Relaxed structures: WC

In WC, one W atom in 18 was replaced by Hf, Ta or Bi. All runs used one cell of 36 atoms, in which the atoms and the lattice relaxed.

Hf substituting for W in WC (P-6m2), 1 in 18, relaxed in PBEsol (GPAW):
{"group": "R3m", "cell": {"a": 8.735, "c": 17.001}, "sites": [["C", "9b", 0.105, 0.5525, 0.6638], ["C", "9b", 0.1053, 0.5526, 0.8363], ["C", "9b", 0.1108, 0.2216, 0.6669], ["C", "9b", 0.1108, 0.5554, 0.0001], ["C", "9b", 0.1108, 0.5554, 0.4998], ["C", "9b", 0.1108, 0.2217, 0.4999], ["Hf", "3a", 0, 0, 0.0833], ["W", "3a", 0, 0, 0.2503], ["W", "3a", 0, 0, 0.4167], ["W", "3a", 0, 0, 0.5833], ["W", "3a", 0, 0, 0.7499], ["W", "3a", 0, 0, 0.9164], ["W", "18c", 0.0004, 0.3351, 0.0833], ["W", "18c", 0.0009, 0.3335, 0.25]]}

Ta substituting for W in WC (P-6m2), 1 in 18, relaxed in PBEsol (GPAW):
{"group": "R3m", "cell": {"a": 8.712, "c": 16.989}, "sites": [["C", "9b", 0.1086, 0.5543, 0.6653], ["C", "9b", 0.1087, 0.5543, 0.8347], ["C", "9b", 0.1109, 0.5554, 0.4999], ["C", "9b", 0.1109, 0.2218, 0.5], ["C", "9b", 0.111, 0.222, 0.6667], ["C", "9b", 0.1111, 0.2222, 0.3333], ["Ta", "3a", 0, 0, 0.0833], ["W", "3a", 0, 0, 0.25], ["W", "3a", 0, 0, 0.4167], ["W", "3a", 0, 0, 0.5833], ["W", "3a", 0, 0, 0.75], ["W", "3a", 0, 0, 0.9166], ["W", "18c", 0.0004, 0.3333, 0.25], ["W", "18c", 0.0007, 0.3334, 0.4167]]}

Bi substituting for W in WC (P-6m2), 1 in 18, relaxed in PBEsol (GPAW):
{"group": "R3m", "cell": {"a": 8.762, "c": 17.086}, "sites": [["Bi", "3a", 0, 0, 0.0833], ["C", "9b", 0.0948, 0.5474, 0.6605], ["C", "9b", 0.095, 0.5475, 0.8398], ["C", "9b", 0.1105, 0.221, 0.6673], ["C", "9b", 0.1107, 0.2213, 0.4994], ["C", "9b", 0.111, 0.222, 0.8326], ["C", "9b", 0.1111, 0.2222, 0.3338], ["W", "3a", 0, 0, 0.2519], ["W", "3a", 0, 0, 0.4168], ["W", "3a", 0, 0, 0.5834], ["W", "3a", 0, 0, 0.7499], ["W", "3a", 0, 0, 0.9151], ["W", "18c", 0.0002, 0.3372, 0.0833], ["W", "18c", 0.0017, 0.3347, 0.25]]}

Bi substituting for W in WC (P-6m2), 1 in 18, relaxed in r2SCAN+rVV10 (VASP):
{"group": "R3m", "cell": {"a": 8.803, "c": 17.159}, "sites": [["Bi", "3a", 0, 0, 0.0833], ["C", "9b", 0.0956, 0.5478, 0.66], ["C", "9b", 0.0958, 0.5479, 0.8402], ["C", "9b", 0.1105, 0.2211, 0.6673], ["C", "9b", 0.1108, 0.2215, 0.4993], ["C", "9b", 0.1109, 0.5554, 0.0006], ["C", "9b", 0.1111, 0.2221, 0.8324], ["W", "3a", 0, 0, 0.2523], ["W", "3a", 0, 0, 0.4169], ["W", "3a", 0, 0, 0.5834], ["W", "3a", 0, 0, 0.7497], ["W", "3a", 0, 0, 0.9148], ["W", "18c", 0.0003, 0.3371, 0.0833], ["W", "18c", 0.0016, 0.3346, 0.25]]}
